Ag3Bi3ZrS8 (R-3m)

The starting structure is a calculated one from the Alexandria database (agm004693558).

Method
We optimised the atoms and lattice with plane-wave HSE06 in VASP, keeping the symmetry. We then ran mBEEF (VASP) on the result. For comparison we relaxed it with r2SCAN (VASP) and the machine-learned potential MACE-MPA-0.

Computing times, on virtual CPUs of a shared Intel Xeon server
Method | k-points | One run
HSE06 (VASP) | 2×2×2 | 6.5 min on 16 CPUs
r2SCAN (VASP) | 4×4×4 | 2.9 min on 6 CPUs
mBEEF (VASP) | 4×4×4 | 6.9 min on 2 CPUs
r2SCAN+rVV10 (VASP) | 4×4×4 | 7 min on 2 CPUs
B1WC (VASP) | 2×2×2 | 5.3 min on 12 CPUs
MACE-MPA-0 | n/a | under 1 s on 1 CPU
One run is the wall time to compute the 15-atom cell from scratch, at fixed geometry with those k-points, plus any analysis of its bands, orbitals and charges, which differs between methods. Semilocal runs correct the energies, forces and stresses of HSE06 (VASP) and B1WC (VASP) for a coarse k-mesh, and a single run's time leaves them out.

Spin-orbit coupling is left out of the properties listed below, though the crystal holds Bi. The formation energy's elemental references include the S8 molecule. mBEEF is a meta-GGA that was fitted to molecules, solids and adsorption together. mBEEF typically makes a semiconductor's gap 0.5 eV too narrow. The HSE06 k-mesh is coarse, which can put its gap about 0.05 eV off.

Structure
Trigonal, R-3m (No. 166, hexagonal axes), with a = 7.955 Å, c = 19.138 Å
S 6c (0, 0, 0.2479), 18h (0.1547, 0.3094, 0.0772)
Zr 3a (0, 0, 0)
Ag 9d (0, 1/2, 1/2)
Bi 9e (0, 1/2, 0)

Zr has 6 S at 2.59 Å; Ag has 6 S at 2.77 to 2.80 Å; Bi has 6 S at 2.80 to 2.82 Å.

Properties
Property | HSE06 | r2SCAN | MACE-MPA-0 | mBEEF
Band gap (eV) | 1.49 | 1.04 | n/a | 1.13
Formation energy (eV/atom) | −0.546 | −0.602 | −0.485 | n/a
Volume per atom (Å³) | 23.31 | 23.20 | 23.69 | n/a
Bulk modulus (GPa) | n/a | n/a | 49 | n/a
Harmonic-mean electron mass (m_e) | n/a | n/a | n/a | 0.277
Harmonic-mean hole mass (m_e) | 0.25 | 0.25 | n/a | 0.26

In HSE06 the gap is indirect; the valence edge is mainly S p and Ag d; the conduction edge is mainly Bi p and S s. PBEsol in the program VASP disagrees on the band gap, giving 0.56 eV. WC in the program GPAW disagrees on the band gap, giving 0.61 eV.

Stability
At 0 K, MACE-MPA-0 finds no imaginary vibration at the zone centre.